Crystal record: HfTiGe2 (R-3m)

This crystal was built from HfTiC2 (R-3m; itself made from TiC by substitution) by replacing C by Ge.

The geometry is from PBE (VASP, 520 eV cutoff) under symmetry constraints. Values from the machine-learned potential PET-OMAD-S follow a separate relaxation.

Computing times, on virtual CPUs of a shared server
Method | k-points | One run
PBE (VASP) | 11×11×11 | 2.5 min on 1 CPU
SCAN (VASP) | 11×11×11 | 2.6 min on 2 CPUs
PET-OMAD-S | n/a | under 1 s on 1 CPU
One run is the wall time to compute the 4-atom cell from scratch, at fixed geometry with those k-points, plus any analysis of its bands, orbitals and charges, which differs between methods.

The plasma energy is the unscreened one, from the bands' slopes on the Fermi surface, which was sampled on a fine grid of its own, and not on the k-mesh. It is not the plasmon's energy, which is shifted by transitions between bands. Among metals that have been measured, Drude fits to optical data mostly come within 10% of such values for simple and noble metals. They are up to about 40% lower for transition metals and their compounds, and lower still for strongly correlated ones. The mean over directions is a root mean square. Spin-orbit coupling can matter with Hf: in tests on metals with 5d elements, it lowered the plasma energy by 5% typically and 17% at most. The product ρλ of resistivity and mean free path follows from the Fermi surface alone, which was sampled on a fine grid of its own, and not on the k-mesh. It assumes one mean free path λ for all electrons, and gives neither ρ nor λ by itself. The smaller it is, the less resistivity a thin film's or wire's surfaces add. As a guide to real films it is rough: among metals that have been measured, fits to resistivity against thickness match it for some, and are larger for most, at times tenfold. The mean over directions is a harmonic one. Spin-orbit coupling can matter with Hf: in tests on W and Pt, it raised ρλ by 10 to 25%.

data_HfTiGe2
_symmetry_space_group_name_H-M 'R-3m'
_symmetry_Int_Tables_number 166
_cell_length_a 3.783
_cell_length_b 3.783
_cell_length_c 18.174
_cell_angle_alpha 90
_cell_angle_beta 90
_cell_angle_gamma 120
loop_
_atom_site_label
_atom_site_fract_x
_atom_site_fract_y
_atom_site_fract_z
Ge1 0 0 0.2451
Ti1 0 0 0.5
Hf1 0 0 0

At 0 K, PBE finds no imaginary vibration at the zone centre.

Formation energy (eV/atom): PBE gives −0.524, PET-OMAD-S gives −0.597
Volume per atom (Å³): PBE gives 18.77, PET-OMAD-S gives 17.98
Drude plasma energy (mean over directions), in eV: PBE gives 2.35
Resistivity times mean free path, ρλ (mean over directions), in 10⁻¹⁶ Ω m²: PBE gives 37.8

It has no band gap in PBE, and the states at the Fermi level are mainly Ti d and Hf d.